Relaxed structures: HfSiC2

The outermost plane of Hf on both faces of a (11-20) film of HfSiC2 was replaced by Ti, V or Ta. The film has 24 atoms in its cell. They relaxed, at the in-plane lattice that an earlier step gave it.

A (11-20) film of HfSiC2, about 10 Å thick (on the ordered crystal's own axes), relaxed in PBEsol:
24
Lattice="5.8758 0.0002 0 -1.8302 5.3768 0 0 0 21.1983" pbc="T T F"
Hf 2.832 2.032 6.316
C 0.804 5.313 6.41
C 4.717 2.697 6.958
Si -0.699 4.508 7.024
C 1.804 2.642 8.007
Hf 2.128 4.746 7.991
C 0.152 0.073 8.288
Si 0.061 2.01 8.253
Hf 3.1 2.096 9.664
Si -0.705 4.733 9.837
C 1.108 5.357 9.77
C -0.662 2.776 9.852
C 0.253 0.088 11.346
Si 0.211 2.044 11.361
C 2.023 2.669 11.429
Hf 2.185 4.785 11.535
C -0.763 2.761 12.911
Si -0.854 4.698 12.945
Hf 3.043 2.057 13.207
C 0.889 5.331 13.191
C 5.632 0.009 14.241
Si 0.216 1.82 14.174
C 1.719 2.624 14.788
Hf 1.917 4.721 14.882

A (11-20) film of HfSiC2, about 10 Å thick (on the ordered crystal's own axes), with Ti for the outermost Hf, relaxed in PBEsol:
24
Lattice="5.8758 0.0002 0 -1.8302 5.3768 0 0 0 21.5654" pbc="T T F"
Ti 2.895 1.973 6.648
C 2.628 0.006 6.668
C 4.658 2.736 7.197
Si -0.704 4.539 7.247
C 1.798 2.608 8.143
Hf 2.147 4.707 8.173
Si 0.048 2.015 8.439
C 0.139 0.092 8.499
Hf 3.104 2.076 9.825
C -0.666 2.784 10.036
Si -0.699 4.737 10.033
C 1.124 5.331 9.963
C 0.249 0.096 11.53
Si 0.216 2.049 11.533
C 2.039 2.643 11.602
Hf 2.189 4.764 11.74
C -0.776 2.781 13.066
Si -0.867 4.704 13.127
Hf 3.062 2.019 13.392
C 0.882 5.296 13.423
Si 0.211 1.851 14.319
C 5.573 0.048 14.368
C 1.713 2.695 14.897
Ti 1.98 4.661 14.917

A (11-20) film of HfSiC2, about 10 Å thick (on the ordered crystal's own axes), with V for the outermost Hf, spin-polarized, relaxed in PBEsol:
24
Lattice="5.8758 0.0002 0 -1.8302 5.3768 0 0 0 21.5654" pbc="T T F"
C 2.592 0.061 6.699
V 2.954 1.92 6.809
C 4.643 2.747 7.23
Si -0.739 4.561 7.218
C 1.787 2.595 8.108
Hf 2.147 4.711 8.161
Si 0.042 2.006 8.446
C 0.135 0.095 8.515
Hf 3.119 2.067 9.813
C -0.659 2.784 10.039
Si -0.689 4.739 10.03
C 1.139 5.321 9.97
C 0.256 0.095 11.527
Si 0.226 2.05 11.535
C 2.054 2.632 11.596
Hf 2.204 4.755 11.753
C -0.78 2.783 13.05
Si -0.873 4.695 13.12
Hf 3.062 2.023 13.405
C 0.872 5.283 13.457
C 5.558 0.059 14.336
Si 0.176 1.873 14.347
V 2.039 4.608 14.757
C 1.677 2.75 14.867

A (11-20) film of HfSiC2, about 10 Å thick (on the ordered crystal's own axes), with Ta for the outermost Hf, relaxed in PBEsol:
24
Lattice="5.8758 0.0002 0 -1.8302 5.3768 0 0 0 21.5654" pbc="T T F"
C 2.502 0.025 6.61
Ta 2.91 1.986 6.632
Si -0.812 4.492 7.14
C 4.715 2.611 7.203
C 1.798 2.675 8.132
Hf 2.109 4.813 8.137
C 0.156 0.034 8.521
Si 0.097 1.966 8.466
Hf 3.135 2.132 9.823
C 2.971 0.009 9.956
C -0.618 2.763 10.04
Si -0.66 4.722 10.021
C 0.297 0.075 11.526
Si 0.255 2.033 11.545
C 2.056 2.697 11.61
Hf 2.22 4.821 11.742
C -0.759 2.723 13.044
Si -0.818 4.655 13.099
Hf 3.024 2.124 13.429
C 0.883 5.364 13.433
Si 0.103 1.804 14.426
C 3.799 5.299 14.362
Ta 1.995 4.675 14.933
C 1.586 2.713 14.955
